Relaxed structures: In3GaSe3S

Biaxial strain was applied to In3GaSe3S in the (100) plane. Positive strain is tensile. Indices refer to the conventional cell of the ordered crystal (Cm). The atoms and the rest of the lattice relaxed, so that the only stress is the imposed one.

In3GaSe3S (Cm), relaxed in HSE06+D3 (VASP):
{"group": "Cm", "cell": {"a": 17.017, "b": 3.914, "c": 6.794, "beta": 97.2}, "sites": [["Ga", "2a", 0.0022, 0.5, 0.5081], ["In", "2a", 0.0048, 0, 0.9976], ["In", "2a", 0.1589, 0.5, 0.5577], ["In", "2a", 0.1688, 0, 0.0494], ["S", "2a", 0.2341, 0.5, 0.9034], ["Se", "2a", 0.2381, 0, 0.4154], ["Se", "2a", 0.4289, 0, 0.7979], ["Se", "2a", 0.4372, 0.5, 0.3281]]}

In3GaSe3S (Cm), relaxed in rev-vdW-DF2 (VASP):
{"group": "Cm", "cell": {"a": 16.618, "b": 3.945, "c": 6.843, "beta": 97.4}, "sites": [["Ga", "2a", 0.4992, 0, 0.5075], ["In", "2a", 0.003, 0, 0.997], ["In", "2a", 0.1605, 0.5, 0.558], ["In", "2a", 0.1719, 0, 0.0499], ["S", "2a", 0.2406, 0.5, 0.9045], ["Se", "2a", 0.2441, 0, 0.4177], ["Se", "2a", 0.4228, 0, 0.7968], ["Se", "2a", 0.4311, 0.5, 0.3261]]}

In3GaSe3S (Cm), -2% biaxial strain in the (100) plane, relaxed in HSE06+D3 (VASP):
{"group": "Cm", "cell": {"a": 17.226, "b": 3.835, "c": 6.659, "beta": 97.03}, "sites": [["Ga", "2a", 0.0022, 0.5, 0.5079], ["In", "2a", 0.0069, 0, 0.9977], ["In", "2a", 0.1569, 0.5, 0.5571], ["In", "2a", 0.1685, 0, 0.05], ["S", "2a", 0.2348, 0.5, 0.9025], ["Se", "2a", 0.2384, 0, 0.4176], ["Se", "2a", 0.4287, 0, 0.7989], ["Se", "2a", 0.4366, 0.5, 0.3261]]}

In3GaSe3S (Cm), -2% biaxial strain in the (100) plane, relaxed in rev-vdW-DF2 (VASP):
{"group": "Cm", "cell": {"a": 16.852, "b": 3.866, "c": 6.706, "beta": 97.17}, "sites": [["Ga", "2a", 0.4992, 0, 0.5075], ["In", "2a", 0.0055, 0, 0.9972], ["In", "2a", 0.1581, 0.5, 0.5572], ["In", "2a", 0.1715, 0, 0.0504], ["S", "2a", 0.2409, 0.5, 0.9029], ["Se", "2a", 0.2441, 0, 0.4199], ["Se", "2a", 0.423, 0, 0.7986], ["Se", "2a", 0.4308, 0.5, 0.3241]]}

In3GaSe3S (Cm), -2% biaxial strain in the (100) plane, relaxed in r2SCAN+D3(BJ) (VASP):
{"group": "Cm", "cell": {"a": 16.938, "b": 3.833, "c": 6.651, "beta": 97.03}, "sites": [["Ga", "2a", 0.4995, 0, 0.4915], ["In", "2a", 0.3298, 0.5, 0.9505], ["In", "2a", 0.3427, 0, 0.4432], ["In", "2a", 0.4939, 0.5, 0.0024], ["S", "2a", 0.2616, 0, 0.0979], ["Se", "2a", 0.0662, 0, 0.6741], ["Se", "2a", 0.0744, 0.5, 0.2008], ["Se", "2a", 0.2587, 0.5, 0.5819]]}

In3GaSe3S (Cm), -1% biaxial strain in the (100) plane, relaxed in HSE06+D3 (VASP):
{"group": "Cm", "cell": {"a": 17.126, "b": 3.874, "c": 6.727, "beta": 97.13}, "sites": [["Ga", "2a", 0.0022, 0.5, 0.508], ["In", "2a", 0.0059, 0, 0.9976], ["In", "2a", 0.1579, 0.5, 0.5574], ["In", "2a", 0.1686, 0, 0.0497], ["S", "2a", 0.2345, 0.5, 0.903], ["Se", "2a", 0.2382, 0, 0.4165], ["Se", "2a", 0.4289, 0, 0.7983], ["Se", "2a", 0.437, 0.5, 0.3271]]}

In3GaSe3S (Cm), -1% biaxial strain in the (100) plane, relaxed in rev-vdW-DF2 (VASP):
{"group": "Cm", "cell": {"a": 16.736, "b": 3.906, "c": 6.775, "beta": 97.27}, "sites": [["Ga", "2a", 0.4992, 0, 0.5076], ["In", "2a", 0.0043, 0, 0.9972], ["In", "2a", 0.1593, 0.5, 0.5576], ["In", "2a", 0.1716, 0, 0.0501], ["S", "2a", 0.2407, 0.5, 0.9037], ["Se", "2a", 0.2441, 0, 0.4186], ["Se", "2a", 0.4229, 0, 0.7977], ["Se", "2a", 0.431, 0.5, 0.3252]]}

In3GaSe3S (Cm), -1% biaxial strain in the (100) plane, relaxed in r2SCAN+D3(BJ) (VASP):
{"group": "Cm", "cell": {"a": 16.824, "b": 3.872, "c": 6.719, "beta": 97.13}, "sites": [["Ga", "2a", 0.0003, 0.5, 0.5086], ["In", "2a", 0.0051, 0, 0.9976], ["In", "2a", 0.1583, 0.5, 0.5571], ["In", "2a", 0.1705, 0, 0.0492], ["S", "2a", 0.2382, 0.5, 0.9025], ["Se", "2a", 0.2411, 0, 0.4171], ["Se", "2a", 0.4256, 0, 0.7987], ["Se", "2a", 0.434, 0.5, 0.3269]]}

In3GaSe3S (Cm), +1% biaxial strain in the (100) plane, relaxed in HSE06+D3 (VASP):
{"group": "Cm", "cell": {"a": 16.904, "b": 3.953, "c": 6.863, "beta": 97.34}, "sites": [["Ga", "2a", 0.498, 0, 0.492], ["In", "2a", 0.3309, 0.5, 0.9505], ["In", "2a", 0.3401, 0, 0.4419], ["In", "2a", 0.4962, 0.5, 0.0025], ["S", "2a", 0.2662, 0, 0.096], ["Se", "2a", 0.0625, 0, 0.6714], ["Se", "2a", 0.071, 0.5, 0.2028], ["Se", "2a", 0.2621, 0.5, 0.5852]]}

In3GaSe3S (Cm), +1% biaxial strain in the (100) plane, relaxed in rev-vdW-DF2 (VASP):
{"group": "Cm", "cell": {"a": 16.496, "b": 3.985, "c": 6.912, "beta": 97.53}, "sites": [["Ga", "2a", 0.001, 0.5, 0.4926], ["In", "2a", 0.3278, 0.5, 0.9501], ["In", "2a", 0.3384, 0, 0.4415], ["In", "2a", 0.4982, 0.5, 0.0031], ["S", "2a", 0.2596, 0, 0.0949], ["Se", "2a", 0.0688, 0, 0.6732], ["Se", "2a", 0.0773, 0.5, 0.2039], ["Se", "2a", 0.2559, 0.5, 0.583]]}

In3GaSe3S (Cm), +1% biaxial strain in the (100) plane, relaxed in r2SCAN+D3(BJ) (VASP):
{"group": "Cm", "cell": {"a": 16.599, "b": 3.95, "c": 6.855, "beta": 97.46}, "sites": [["Ga", "2a", 0.0001, 0.5, 0.5076], ["In", "2a", 0.0029, 0, 0.9968], ["In", "2a", 0.1604, 0.5, 0.5586], ["In", "2a", 0.171, 0, 0.0497], ["S", "2a", 0.2377, 0.5, 0.9047], ["Se", "2a", 0.241, 0, 0.4164], ["Se", "2a", 0.4257, 0, 0.7964], ["Se", "2a", 0.4344, 0.5, 0.3275]]}

In3GaSe3S (Cm), +2% biaxial strain in the (100) plane, relaxed in HSE06+D3 (VASP):
{"group": "Cm", "cell": {"a": 16.787, "b": 3.992, "c": 6.931, "beta": 97.48}, "sites": [["Ga", "2a", 0.0019, 0.5, 0.508], ["In", "2a", 0.0028, 0, 0.9973], ["In", "2a", 0.1609, 0.5, 0.5585], ["In", "2a", 0.1695, 0, 0.0495], ["S", "2a", 0.2335, 0.5, 0.9045], ["Se", "2a", 0.2379, 0, 0.4142], ["Se", "2a", 0.429, 0, 0.7967], ["Se", "2a", 0.4377, 0.5, 0.3291]]}

In3GaSe3S (Cm), +2% biaxial strain in the (100) plane, relaxed in rev-vdW-DF2 (VASP):
{"group": "Cm", "cell": {"a": 16.354, "b": 4.024, "c": 6.98, "beta": 97.69}, "sites": [["Ga", "2a", 0.4988, 0, 0.5072], ["In", "2a", 0.0005, 0, 0.9966], ["In", "2a", 0.1629, 0.5, 0.5591], ["In", "2a", 0.1726, 0, 0.0499], ["S", "2a", 0.2404, 0.5, 0.906], ["Se", "2a", 0.2443, 0, 0.4164], ["Se", "2a", 0.4224, 0, 0.7952], ["Se", "2a", 0.4312, 0.5, 0.3273]]}

In3GaSe3S (Cm), +2% biaxial strain in the (100) plane, relaxed in r2SCAN+D3(BJ) (VASP):
{"group": "Cm", "cell": {"a": 16.481, "b": 3.99, "c": 6.922, "beta": 97.6}, "sites": [["Ga", "2a", 0.5, 0, 0.5072], ["In", "2a", 0.0018, 0, 0.9963], ["In", "2a", 0.1615, 0.5, 0.5593], ["In", "2a", 0.1713, 0, 0.0499], ["S", "2a", 0.2375, 0.5, 0.9055], ["Se", "2a", 0.2409, 0, 0.4159], ["Se", "2a", 0.4256, 0, 0.7956], ["Se", "2a", 0.4345, 0.5, 0.3279]]}

In3GaSe3S (Cm), +2% biaxial strain in the (100) plane, other dimensions held, relaxed in HSE06+D3 (VASP):
{"group": "Cm", "cell": {"a": 17.024, "b": 3.992, "c": 6.931, "beta": 97.36}, "sites": [["Ga", "2a", 0.0029, 0.5, 0.5082], ["In", "2a", 0.0039, 0, 0.9976], ["In", "2a", 0.16, 0.5, 0.5581], ["In", "2a", 0.1684, 0, 0.0493], ["S", "2a", 0.2316, 0.5, 0.9038], ["Se", "2a", 0.2361, 0, 0.4137], ["Se", "2a", 0.4309, 0, 0.7973], ["Se", "2a", 0.4394, 0.5, 0.3296]]}

In3GaSe3S (Cm), +2% biaxial strain in the (100) plane, other dimensions held, relaxed in rev-vdW-DF2 (VASP):
{"group": "Cm", "cell": {"a": 16.624, "b": 4.024, "c": 6.98, "beta": 97.55}, "sites": [["Ga", "2a", 0.4999, 0, 0.5075], ["In", "2a", 0.0017, 0, 0.9971], ["In", "2a", 0.1618, 0.5, 0.5585], ["In", "2a", 0.1715, 0, 0.0497], ["S", "2a", 0.2382, 0.5, 0.905], ["Se", "2a", 0.2424, 0, 0.4159], ["Se", "2a", 0.4246, 0, 0.796], ["Se", "2a", 0.4331, 0.5, 0.328]]}

In3GaSe3S (Cm), +2% biaxial strain in the (100) plane, other dimensions held, relaxed in r2SCAN+D3(BJ) (VASP):
{"group": "Cm", "cell": {"a": 16.715, "b": 3.99, "c": 6.922, "beta": 97.44}, "sites": [["Ga", "2a", 0.0009, 0.5, 0.5075], ["In", "2a", 0.0029, 0, 0.9968], ["In", "2a", 0.1605, 0.5, 0.5587], ["In", "2a", 0.1704, 0, 0.0498], ["S", "2a", 0.2356, 0.5, 0.9045], ["Se", "2a", 0.2392, 0, 0.4154], ["Se", "2a", 0.4275, 0, 0.7964], ["Se", "2a", 0.4362, 0.5, 0.3286]]}
